Relaxed structures: Ba2SnO4

In Ba2SnO4, one Sn atom in 5 was replaced by Ga, Ge or In. All runs used one cell of 35 atoms, in which the atoms and the lattice relaxed.

Ga substituting for Sn in Ba2SnO4 (I4/mmm), 1 in 5, spin-polarized, relaxed in PBE (VASP):
{"group": "I4/m", "cell": {"a": 9.408, "c": 13.397}, "sites": [["Ba", "4e", 0, 0, 0.3541], ["Ba", "16i", 0.0977, 0.704, 0.144], ["Ga", "2a", 0, 0, 0], ["O", "4c", 0, 0.5, 0], ["O", "4e", 0, 0, 0.1502], ["O", "8h", 0.0984, 0.2003, 0.5], ["O", "8h", 0.0995, 0.1974, 0], ["O", "16i", 0.1023, 0.7013, 0.3439], ["Sn", "8h", 0.102, 0.6996, 0.5]]}

Ge substituting for Sn in Ba2SnO4 (I4/mmm), 1 in 5, relaxed in PBE (VASP):
{"group": "I4/m", "cell": {"a": 9.366, "c": 13.394}, "sites": [["Ba", "4e", 0, 0, 0.3536], ["Ba", "16i", 0.0982, 0.7034, 0.1445], ["Ge", "2a", 0, 0, 0], ["O", "4c", 0, 0.5, 0], ["O", "4e", 0, 0, 0.1443], ["O", "8h", 0.0963, 0.1917, 0], ["O", "8h", 0.0985, 0.2001, 0.5], ["O", "16i", 0.1037, 0.7007, 0.3443], ["Sn", "8h", 0.1032, 0.6994, 0.5]]}

In substituting for Sn in Ba2SnO4 (I4/mmm), 1 in 5, spin-polarized, relaxed in PBE (VASP):
{"group": "I4/m", "cell": {"a": 9.489, "c": 13.446}, "sites": [["Ba", "4e", 0, 0, 0.3553], ["Ba", "16i", 0.0985, 0.7026, 0.1447], ["In", "2a", 0, 0, 0], ["O", "4c", 0, 0.5, 0], ["O", "4e", 0, 0, 0.1623], ["O", "8h", 0.1, 0.2, 0.5], ["O", "8h", 0.1035, 0.2058, 0], ["O", "16i", 0.0975, 0.7011, 0.344], ["Sn", "8h", 0.0983, 0.7002, 0.5]]}
